Relaxed structures: TiSnPt2Se8

One point defect at a time was put into TiSnPt2Se8: Pt-on-Se antisite (site 3 of 4); Se vacancy (site 4 of 4); Sn interstitial. The perfect cell has 24 atoms. Its lattice was held, and the atoms relaxed.

TiSnPt2Se8 (C2/m), relaxed in r2SCAN+rVV10:
{"group": "C2/m", "cell": {"a": 23.302, "b": 3.711, "c": 6.524, "beta": 106.09}, "sites": [["Pt", "4i", 0.2497, 0, 0.2491], ["Se", "4i", 0.0669, 0, 0.7189], ["Se", "4i", 0.0688, 0.5, 0.2521], ["Se", "4i", 0.1921, 0.5, 0.0235], ["Se", "4i", 0.1926, 0, 0.5258], ["Sn", "2a", 0, 0, 0], ["Ti", "2d", 0, 0.5, 0.5]]}

TiSnPt2Se8 (started in C2/m), relaxed in rVV10 (doubtful: it relaxed to a cell whose proportions differ from the given one's by over 8%):
{"group": "P-1", "cell": {"a": 3.799, "b": 6.681, "c": 11.683, "alpha": 106.45, "beta": 99.36, "gamma": 90.0}, "sites": [["Pt", "2i", 0.2496, 0.2485, 0.4992], ["Se", "2i", 0.0682, 0.7173, 0.1369], ["Se", "2i", 0.191, 0.5244, 0.3821], ["Se", "2i", 0.3097, 0.9787, 0.6196], ["Se", "2i", 0.429, 0.7385, 0.8579], ["Sn", "1a", 0, 0, 0], ["Ti", "1e", 0.5, 0.5, 0]]}

A neutral Pt-on-Se antisite (site 3 of 4) in TiSnPt2Se8 (C2/m), 24-atom cell, relaxed in r2SCAN+rVV10:
24
Lattice="0 7.4211 0 1.7302 -3.7105 -6.29 -11.6503 1.8553 0.1437" pbc="T T T"
Se -5.61 0.004 -6.119
Sn -9.504 1.856 -6.066
Se -5.608 3.704 -6.121
Sn -9.836 5.568 -6.033
Pt -4.71 -1.857 -4.721
Pt -4.655 1.854 -4.723
Se -0.089 -0.001 -4.516
Se -8.519 -0.119 -4.397
Se -0.245 3.716 -4.403
Se -8.521 3.833 -4.397
Se -3.755 -0.04 -3.312
Se -3.764 3.747 -3.311
Pt -6.81 5.565 -3.077
Se -6.458 1.853 -2.972
Ti -10.702 0.044 -2.944
Ti -10.708 3.668 -2.949
Se -9.337 5.566 -1.709
Pt -5.562 -0.02 -1.593
Se -9.518 1.859 -1.571
Pt -5.565 3.727 -1.592
Se -0.98 1.914 -1.424
Se -0.976 5.51 -1.422
Se -4.575 1.855 -0.165
Se -4.604 5.563 -0.221

A neutral Pt-on-Se antisite (site 3 of 4) in TiSnPt2Se8 (C2/m), 24-atom cell, relaxed in rVV10 (doubtful: it relaxed to a cell whose proportions differ from the given one's by over 8%):
24
Lattice="0 7.5976 0 1.7725 -3.7988 -6.4415 -11.5251 1.8994 0.2599" pbc="T T T"
Se -5.474 -0.002 -6.181
Se -5.473 3.795 -6.183
Sn -9.382 1.901 -6.132
Sn -9.751 5.702 -6.106
Pt -4.506 1.896 -4.75
Pt -4.552 -1.902 -4.745
Se -0.148 -0.003 -4.628
Se -0.297 3.81 -4.513
Se -8.391 -0.128 -4.374
Se -8.397 3.932 -4.373
Se -3.595 -0.04 -3.309
Se -3.609 3.832 -3.31
Pt -6.709 5.697 -3.063
Ti -10.606 0.06 -2.934
Se -6.339 1.896 -2.947
Ti -10.622 3.743 -2.945
Se -9.225 5.698 -1.695
Se -9.419 1.906 -1.544
Se -1.046 1.97 -1.541
Pt -5.425 3.814 -1.535
Se -1.043 5.633 -1.541
Pt -5.421 7.576 -1.537
Se -4.419 1.896 -0.079
Se -4.462 5.695 -0.135

A neutral Se vacancy (site 4 of 4) in TiSnPt2Se8 (C2/m), 24-atom cell, relaxed in r2SCAN+rVV10:
23
Lattice="0 7.4211 0 1.7302 -3.7105 -6.29 -11.6503 1.8553 0.1437" pbc="T T T"
Sn -9.805 -1.803 -6.131
Sn -9.791 1.802 -6.134
Se -5.493 3.712 -6.071
Se -5.526 0 -6.048
Pt -4.537 -1.853 -4.67
Pt -4.547 1.855 -4.666
Se -0.255 -0.07 -4.481
Se -8.719 3.713 -4.498
Se -0.27 3.773 -4.477
Se -3.583 0.005 -3.267
Se -3.609 3.708 -3.258
Ti 0.847 1.849 -3.203
Se -6.368 1.828 -2.932
Se -6.364 5.596 -2.94
Ti 0.626 5.565 -2.913
Se -9.56 1.817 -1.754
Se -9.554 5.606 -1.764
Se -1.104 1.855 -1.648
Pt -5.398 0.001 -1.515
Pt -5.448 3.711 -1.531
Se -1.216 5.563 -1.369
Se -4.456 1.874 -0.129
Se -4.468 5.548 -0.122

A neutral Se vacancy (site 4 of 4) in TiSnPt2Se8 (C2/m), 24-atom cell, relaxed in rVV10 (doubtful: it relaxed to a cell whose proportions differ from the given one's by over 8%):
23
Lattice="0 7.5976 0 1.7725 -3.7988 -6.4415 -11.5251 1.8994 0.2599" pbc="T T T"
Sn -9.602 -1.818 -6.152
Sn -9.584 1.816 -6.151
Se -5.414 3.8 -6.163
Se -5.448 0.001 -6.136
Pt -4.444 -1.896 -4.729
Pt -4.456 1.899 -4.725
Se -0.257 -0.079 -4.558
Se -0.274 3.87 -4.555
Se -8.538 3.803 -4.462
Se -3.479 0.008 -3.293
Ti 0.848 1.895 -3.294
Se -3.504 3.795 -3.288
Ti 0.628 5.697 -2.969
Se -6.305 1.871 -2.94
Se -6.298 5.73 -2.95
Se -9.396 1.85 -1.731
Se -1.124 1.899 -1.725
Se -9.389 5.749 -1.742
Pt -5.322 0.002 -1.491
Pt -5.371 3.8 -1.509
Se -1.21 5.694 -1.381
Se -4.364 1.919 -0.073
Se -4.382 5.68 -0.068

A neutral Sn interstitial in TiSnPt2Se8 (C2/m), 24-atom cell, relaxed in r2SCAN+rVV10:
25
Lattice="0 7.4211 0 1.7302 -3.7105 -6.29 -11.6503 1.8553 0.1437" pbc="T T T"
Sn 1.593 0.021 -6.279
Sn 1.595 3.683 -6.278
Se -5.585 -0.002 -6.1
Se -5.587 3.715 -6.095
Se -8.477 -0.003 -4.776
Pt -4.628 -1.832 -4.701
Pt -4.645 1.836 -4.699
Se -0.489 0.147 -4.59
Se -0.492 3.562 -4.595
Se -8.825 3.709 -4.565
Se -3.662 0.009 -3.304
Se -3.665 3.705 -3.29
Ti 0.799 1.856 -3.193
Sn 0.464 5.563 -3.228
Se -6.447 1.859 -2.919
Se -6.44 5.567 -2.921
Ti -8.492 -0.002 -2.384
Se -1.194 1.851 -1.62
Pt -5.44 0.005 -1.511
Se -9.59 2.032 -1.542
Pt -5.482 3.71 -1.501
Se -9.587 5.385 -1.54
Se -1.462 5.567 -1.475
Se -4.517 1.871 -0.117
Se -4.542 5.554 -0.111

A neutral Sn interstitial in TiSnPt2Se8 (C2/m), 24-atom cell, relaxed in rVV10 (doubtful: it relaxed to a cell whose proportions differ from the given one's by over 8%):
25
Lattice="0 7.5976 0 1.7725 -3.7988 -6.4415 -11.5251 1.8994 0.2599" pbc="T T T"
Sn 1.615 0.028 -6.437
Sn 1.617 3.763 -6.435
Se -5.475 -0.005 -6.176
Se -5.499 3.805 -6.151
Se -8.302 -0.004 -4.75
Pt -4.498 -1.878 -4.747
Se -0.516 0.183 -4.698
Pt -4.524 1.881 -4.746
Se -0.513 3.616 -4.7
Se -8.655 3.796 -4.532
Se -3.543 0.012 -3.311
Ti 0.805 1.902 -3.282
Se -3.53 3.789 -3.303
Sn 0.422 5.697 -3.323
Se -6.36 1.931 -2.936
Se -6.348 5.67 -2.938
Ti -8.338 0 -2.329
Se -1.212 1.895 -1.692
Pt -5.37 0.007 -1.49
Se -9.435 2.082 -1.505
Pt -5.376 3.796 -1.471
Se -9.429 5.512 -1.503
Se -1.533 5.701 -1.519
Se -4.406 1.906 -0.066
Se -4.446 5.695 -0.06
